Trigonal YScCS from first principles

The starting structure is a calculated one from the Alexandria database (agm005213346).

Structure relaxed by r2SCAN in our DFT code. Relaxed separately: the hybrid HSE06 (our DFT code), PBEsol (our DFT code) and the machine-learned potential PET-OMat-S.

Computing times, on virtual CPUs of a shared AMD EPYC server
Method | k-points | One run
r2SCAN (our DFT code) | 13×13×13 | 70 s on 1 CPU
r2SCAN (VASP) | 13×13×13 | not given
PBEsol (our DFT code) | 13×13×13 | 49 s on 1 CPU
r2SCAN+SOC (our DFT code) | 13×13×13 | 2.5 min on 1 CPU
MS-PBEl (VASP) | 13×13×13 | not given
HSE06 (our DFT code) | 12×12×12 | 50 s on 8 CPUs
HSE12s (our DFT code) | 12×12×12 | 51 s on 8 CPUs
PET-OMat-S | n/a | under 1 s on 1 CPU
One run is the wall time to compute the 4-atom cell from scratch, at fixed geometry with those k-points, plus any analysis of its bands, orbitals and charges, which differs between methods.

The formation energy's elemental references include diamond-cubic C and the S8 molecule. The density of states is a broadened average over interpolated bands, and can be 20% or more from the value at the Fermi level itself.

Property | r2SCAN | HSE06 | PBEsol | PET-OMat-S
Band gap (eV) | 0.04 | 0.39 | 0.00 | n/a
Formation energy (eV/atom) | −1.569 | −1.491 | −1.369 | −1.320
Volume per atom (Å³) | 17.13 | 17.00 | 16.54 | 17.15
Bulk modulus (GPa) | n/a | n/a | 120 | 110
Density of states at E_F (states/eV per atom) | n/a | n/a | 0.08 | n/a
Shear modulus (GPa) | n/a | n/a | 84 | 77
Debye temperature from elasticity (K) | n/a | n/a | 560 | 540
Highest phonon at Γ (cm⁻¹) | n/a | 511 | 494 | 489

At 0 K, PBEsol finds no imaginary vibration in a supercell of 256 atoms.

The crystal is trigonal (R3m). Its primitive cell in POSCAR format:
YScCS
1.0
-1.7955 3.11 0
1.7955 3.11 0
-1.7955 -1.0367 -6.1347
C S Sc Y
1 1 1 1
Direct
0.2599 0.4802 0.2203
0.7692 0.4616 0.6924
0.5269 0.9462 0.4192
0.9998 0.0004 0.0006